Relaxed structures: Al2Cu

In strained Al2Cu, one Al atom in 18 was replaced by Ga or Sn. All runs used one cell of 27 atoms, in which the atoms and the lattice normal to the strained plane relaxed.

Al2Cu (P-3m1), under +2% of biaxial strain in the (0001) plane ({111} on the underlying cubic axes), relaxed in PBEsol (VASP):
{"group": "P-3m1", "cell": {"a": 2.889, "c": 6.089}, "sites": [["Al", "2d", "1/3", "2/3", 0.1845], ["Cu", "1b", 0, 0, 0.5]]}

Al2Cu (P-3m1), under +2% of biaxial strain in the (0001) plane ({111} on the underlying cubic axes), relaxed in r2SCAN (VASP):
{"group": "P-3m1", "cell": {"a": 2.889, "c": 6.102}, "sites": [["Al", "2d", "1/3", "2/3", 0.1833], ["Cu", "1b", 0, 0, 0.5]]}

Ga substituting for Al in Al2Cu (P-3m1), under +2% of biaxial strain in the (0001) plane ({111} on the underlying cubic axes), 1 in 18, relaxed in PBEsol (VASP):
{"group": "R3m", "cell": {"a": 8.666, "c": 18.254}, "sites": [["Al", "3a", 0, 0, 0.1608], ["Al", "3a", 0, 0, 0.8277], ["Al", "9b", 0.2213, 0.4427, 0.2837], ["Al", "9b", 0.2219, 0.4437, 0.617], ["Al", "9b", 0.2221, 0.1111, 0.2837], ["Al", "18c", 0.001, 0.3336, 0.8273], ["Cu", "9b", 0.11, 0.2201, 0.722], ["Cu", "9b", 0.1107, 0.2214, 0.389], ["Cu", "9b", 0.1109, 0.2219, 0.0554], ["Ga", "3a", 0, 0, 0.4953]]}

Sn substituting for Al in Al2Cu (P-3m1), under +2% of biaxial strain in the (0001) plane ({111} on the underlying cubic axes), 1 in 18, relaxed in PBEsol (VASP):
{"group": "R3m", "cell": {"a": 8.666, "c": 18.329}, "sites": [["Al", "3a", 0, 0, 0.1637], ["Al", "3a", 0, 0, 0.8272], ["Al", "9b", 0.2196, 0.1098, 0.2886], ["Al", "9b", 0.221, 0.1105, 0.6139], ["Al", "9b", 0.2213, 0.4425, 0.6166], ["Al", "18c", 0.0103, 0.3372, 0.8287], ["Cu", "9b", 0.072, 0.536, 0.055], ["Cu", "9b", 0.1079, 0.2158, 0.0558], ["Cu", "9b", 0.1097, 0.2195, 0.7213], ["Sn", "3a", 0, 0, 0.4831]]}

Sn substituting for Al in Al2Cu (P-3m1), under +2% of biaxial strain in the (0001) plane ({111} on the underlying cubic axes), 1 in 18, relaxed in r2SCAN (VASP):
{"group": "R3m", "cell": {"a": 8.666, "c": 18.359}, "sites": [["Al", "3a", 0, 0, 0.1634], ["Al", "3a", 0, 0, 0.8272], ["Al", "9b", 0.2201, 0.1101, 0.2873], ["Al", "9b", 0.2215, 0.4431, 0.6163], ["Al", "9b", 0.2221, 0.4443, 0.2811], ["Al", "18c", 0.01, 0.3366, 0.829], ["Cu", "9b", 0.0755, 0.5377, 0.055], ["Cu", "9b", 0.1087, 0.2175, 0.0558], ["Cu", "9b", 0.1104, 0.2207, 0.7213], ["Sn", "3a", 0, 0, 0.4854]]}
